Computed properties of TiAl12 (Im-3)

TiAl12 was modelled from NbAl12 (Im-3; itself made from MoAl12 by substitution) by replacing Nb by Ti.

How was it computed?
The geometry is from PBEsol (VASP, 450 eV cutoff) under symmetry constraints. Values from the machine-learned potential SevenNet-0 and PBE (GPAW) follow a separate relaxation.

Computing times, on virtual CPUs of a shared server
Method | k-points | One run
PBEsol (VASP) | 6×6×6 | not given
PBE (GPAW) | 6×6×6 | 1.9 min on 2 CPUs
revTPSS (VASP) | 6×6×6 | not given
SevenNet-0 | n/a | under 1 s on 1 CPU
One run is the wall time to compute the 13-atom cell from scratch, at fixed geometry with those k-points, plus any analysis of its bands, orbitals and charges, which differs between methods.

The density of states is a broadened average over interpolated bands, and can be 20% or more from the value at the Fermi level itself.

What does the calculation predict?
Property | Method and value
Formation energy (eV/atom) | PBEsol gives −0.074, SevenNet-0 gives −0.135, PBE gives −0.078
Volume per atom (Å³) | PBEsol gives 16.83, SevenNet-0 gives 16.72, PBE gives 17.20
Bulk modulus (GPa) | SevenNet-0 gives 77
Density of states within 0.4 eV of E_F (states/eV per atom) | PBEsol gives 0.54, PBE gives 0.54
Highest phonon at Γ (cm⁻¹) | PBEsol gives 323, SevenNet-0 gives 273

It has no band gap in PBEsol, and the states at the Fermi level are mainly Ti d and Al p.

What is known of its stability?
At 0 K, PBEsol finds no imaginary vibration at the zone centre.

Where are the atoms?
The crystal is cubic (Im-3). Its primitive cell in extended XYZ format, in Å:
13
Lattice="-3.7963 -3.7963 3.7963 -3.7963 3.7963 -3.7963 3.7963 -3.7963 -3.7963" pbc="T T T"
Al -2.392 -1.441 -3.796
Al -5.237 0 -1.404
Al -3.796 -2.392 1.441
Al -2.356 0 -1.404
Al 0 -1.404 -5.237
Al 1.441 -3.796 -2.392
Al 0 -1.404 -2.356
Al -3.796 -2.392 -1.441
Al -1.441 -3.796 -2.392
Al -1.404 -5.237 0
Al -2.392 1.441 -3.796
Al -1.404 -2.356 0
Ti 0 0 0